Relaxed structures: SnO2

The amount of Pd in SnO2 was varied, by putting it in place of one Sn atom in cells of 48, 24 and 12 atoms. In each cell the atoms and the lattice relaxed.

Pd substituting for Sn in SnO2 (P42/mnm), 6.25% Pd, relaxed in HSE06 (our DFT code):
{"group": "Fmmm", "cell": {"a": 12.729, "b": 13.4, "c": 13.416}, "sites": [["O", "8h", 0, 0.1487, 0], ["O", "8h", 0, 0.1554, 0.5], ["O", "16k", 0.25, 0.0964, 0.25], ["O", "16m", 0, 0.0972, 0.2513], ["O", "16n", 0.1215, 0, 0.0946], ["O", "16n", 0.1251, 0, 0.4029], ["O", "16o", 0.2488, 0.1531, 0.5], ["O", "32p", 0.1251, 0.249, 0.1531], ["Pd", "4a", 0, 0, 0], ["Sn", "4b", 0, 0, 0.5], ["Sn", "8c", 0, 0.25, 0.25], ["Sn", "8f", 0.25, 0.25, 0.25], ["Sn", "8g", 0.2491, 0, 0], ["Sn", "16n", 0.1242, 0, 0.2491], ["Sn", "16o", 0.1249, 0.2474, 0]]}

Pd substituting for Sn in SnO2 (P42/mnm), 6.25% Pd, relaxed in PBEsol (our DFT code):
{"group": "Fmmm", "cell": {"a": 12.826, "b": 13.439, "c": 13.452}, "sites": [["O", "8h", 0, 0.1487, 0], ["O", "8h", 0, 0.1556, 0.5], ["O", "16k", 0.25, 0.0963, 0.25], ["O", "16m", 0, 0.0971, 0.2515], ["O", "16n", 0.1215, 0, 0.0945], ["O", "16n", 0.1251, 0, 0.4029], ["O", "16o", 0.2486, 0.1532, 0.5], ["O", "32p", 0.1251, 0.2489, 0.1532], ["Pd", "4a", 0, 0, 0], ["Sn", "4b", 0, 0, 0.5], ["Sn", "8c", 0, 0.25, 0.25], ["Sn", "8f", 0.25, 0.25, 0.25], ["Sn", "8g", 0.2493, 0, 0], ["Sn", "16n", 0.1242, 0, 0.249], ["Sn", "16o", 0.1249, 0.2472, 0]]}

Pd substituting for Sn in SnO2 (P42/mnm), 6.25% Pd, relaxed in r2SCAN (our DFT code):
{"group": "Fmmm", "cell": {"a": 12.783, "b": 13.419, "c": 13.432}, "sites": [["O", "8h", 0, 0.1494, 0], ["O", "8h", 0, 0.1551, 0.5], ["O", "16k", 0.25, 0.0966, 0.25], ["O", "16m", 0, 0.0973, 0.2512], ["O", "16n", 0.1223, 0, 0.0951], ["O", "16n", 0.1251, 0, 0.4028], ["O", "16o", 0.2488, 0.153, 0.5], ["O", "32p", 0.1251, 0.2491, 0.153], ["Pd", "4a", 0, 0, 0], ["Sn", "4b", 0, 0, 0.5], ["Sn", "8c", 0, 0.25, 0.25], ["Sn", "8f", 0.25, 0.25, 0.25], ["Sn", "8g", 0.2493, 0, 0], ["Sn", "16n", 0.1242, 0, 0.2493], ["Sn", "16o", 0.125, 0.2476, 0]]}

Pd substituting for Sn in SnO2 (P42/mnm), 6.25% Pd, relaxed in r2SCAN+D3(BJ)-ATM (our DFT code):
{"group": "Fmmm", "cell": {"a": 12.77, "b": 13.392, "c": 13.405}, "sites": [["O", "8h", 0, 0.1494, 0], ["O", "8h", 0, 0.155, 0.5], ["O", "16k", 0.25, 0.0966, 0.25], ["O", "16m", 0, 0.0973, 0.2513], ["O", "16n", 0.1222, 0, 0.0951], ["O", "16n", 0.1251, 0, 0.4028], ["O", "16o", 0.2488, 0.1529, 0.5], ["O", "32p", 0.1251, 0.2491, 0.153], ["Pd", "4a", 0, 0, 0], ["Sn", "4b", 0, 0, 0.5], ["Sn", "8c", 0, 0.25, 0.25], ["Sn", "8f", 0.25, 0.25, 0.25], ["Sn", "8g", 0.2493, 0, 0], ["Sn", "16n", 0.1242, 0, 0.2493], ["Sn", "16o", 0.125, 0.2476, 0]]}

Pd substituting for Sn in SnO2 (P42/mnm), 12.5% Pd, relaxed in HSE06 (our DFT code):
{"group": "Immm", "cell": {"a": 6.671, "b": 6.688, "c": 12.715}, "sites": [["O", "4e", 0.1987, 0.5, 0.5], ["O", "4f", 0.1952, 0.5, 0], ["O", "8l", 0, 0.1897, 0.1212], ["O", "8l", 0, 0.1941, 0.3742], ["O", "8m", 0.1929, 0.5, 0.2487], ["Pd", "2a", 0, 0, 0], ["Sn", "2c", 0, 0, 0.5], ["Sn", "4i", 0, 0, 0.2483], ["Sn", "4j", 0, 0.5, 0.1233], ["Sn", "4j", 0, 0.5, 0.3749]]}

Pd substituting for Sn in SnO2 (P42/mnm), 12.5% Pd, relaxed in PBEsol (our DFT code):
{"group": "Immm", "cell": {"a": 6.69, "b": 6.704, "c": 12.815}, "sites": [["O", "4e", 0.1984, 0.5, 0.5], ["O", "4f", 0.1951, 0.5, 0], ["O", "8l", 0, 0.1894, 0.1212], ["O", "8l", 0, 0.1938, 0.3742], ["O", "8m", 0.1926, 0.5, 0.2487], ["Pd", "2a", 0, 0, 0], ["Sn", "2c", 0, 0, 0.5], ["Sn", "4i", 0, 0, 0.2483], ["Sn", "4j", 0, 0.5, 0.1232], ["Sn", "4j", 0, 0.5, 0.3749]]}

Pd substituting for Sn in SnO2 (P42/mnm), 12.5% Pd, relaxed in r2SCAN (our DFT code):
{"group": "Immm", "cell": {"a": 6.684, "b": 6.698, "c": 12.773}, "sites": [["O", "4e", 0.1975, 0.5, 0.5], ["O", "4f", 0.1953, 0.5, 0], ["O", "8l", 0, 0.1905, 0.122], ["O", "8l", 0, 0.1942, 0.3743], ["O", "8m", 0.1931, 0.5, 0.2487], ["Pd", "2a", 0, 0, 0], ["Sn", "2c", 0, 0, 0.5], ["Sn", "4i", 0, 0, 0.2486], ["Sn", "4j", 0, 0.5, 0.1233], ["Sn", "4j", 0, 0.5, 0.3747]]}

Pd substituting for Sn in SnO2 (P42/mnm), 12.5% Pd, relaxed in r2SCAN+D3(BJ)-ATM (our DFT code):
{"group": "Immm", "cell": {"a": 6.671, "b": 6.685, "c": 12.759}, "sites": [["O", "4e", 0.1976, 0.5, 0.5], ["O", "4f", 0.1954, 0.5, 0], ["O", "8l", 0, 0.1906, 0.1219], ["O", "8l", 0, 0.1943, 0.3743], ["O", "8m", 0.1932, 0.5, 0.2487], ["Pd", "2a", 0, 0, 0], ["Sn", "2c", 0, 0, 0.5], ["Sn", "4i", 0, 0, 0.2486], ["Sn", "4j", 0, 0.5, 0.1233], ["Sn", "4j", 0, 0.5, 0.3747]]}

Pd substituting for Sn in SnO2 (P42/mnm), 25% Pd, relaxed in HSE06 (our DFT code):
{"group": "Immm", "cell": {"a": 6.345, "b": 6.609, "c": 6.649}, "sites": [["O", "4g", 0, 0.303, 0], ["O", "4h", 0, 0.1948, 0.5], ["O", "8m", 0.2436, 0, 0.1899], ["Pd", "2a", 0, 0, 0], ["Sn", "2b", 0, 0.5, 0.5], ["Sn", "4f", 0.2472, 0, 0.5]]}

Pd substituting for Sn in SnO2 (P42/mnm), 25% Pd, relaxed in PBEsol (our DFT code):
{"group": "Immm", "cell": {"a": 6.401, "b": 6.624, "c": 6.658}, "sites": [["O", "4g", 0, 0.3034, 0], ["O", "4h", 0, 0.1945, 0.5], ["O", "8m", 0.2435, 0, 0.1895], ["Pd", "2a", 0, 0, 0], ["Sn", "2b", 0, 0.5, 0.5], ["Sn", "4f", 0.247, 0, 0.5]]}

Pd substituting for Sn in SnO2 (P42/mnm), 25% Pd, relaxed in r2SCAN (our DFT code):
{"group": "Immm", "cell": {"a": 6.38, "b": 6.626, "c": 6.662}, "sites": [["O", "4g", 0, 0.3041, 0], ["O", "4h", 0, 0.1948, 0.5], ["O", "8m", 0.2449, 0, 0.1906], ["Pd", "2a", 0, 0, 0], ["Sn", "2b", 0, 0.5, 0.5], ["Sn", "4f", 0.2469, 0, 0.5]]}

Pd substituting for Sn in SnO2 (P42/mnm), 25% Pd, relaxed in LDA (VASP):
{"group": "Immm", "cell": {"a": 6.38, "b": 6.576, "c": 6.61}, "sites": [["O", "4g", 0, 0.3026, 0], ["O", "4h", 0, 0.1947, 0.5], ["O", "8m", 0.2424, 0, 0.1891], ["Pd", "2a", 0, 0, 0], ["Sn", "2b", 0, 0.5, 0.5], ["Sn", "4f", 0.247, 0, 0.5]]}

Pd substituting for Sn in SnO2 (P42/mnm), 25% Pd, relaxed in r2SCAN+D3(BJ)-ATM (our DFT code):
{"group": "Immm", "cell": {"a": 6.374, "b": 6.614, "c": 6.649}, "sites": [["O", "4g", 0, 0.3041, 0], ["O", "4h", 0, 0.1949, 0.5], ["O", "8m", 0.2448, 0, 0.1906], ["Pd", "2a", 0, 0, 0], ["Sn", "2b", 0, 0.5, 0.5], ["Sn", "4f", 0.247, 0, 0.5]]}
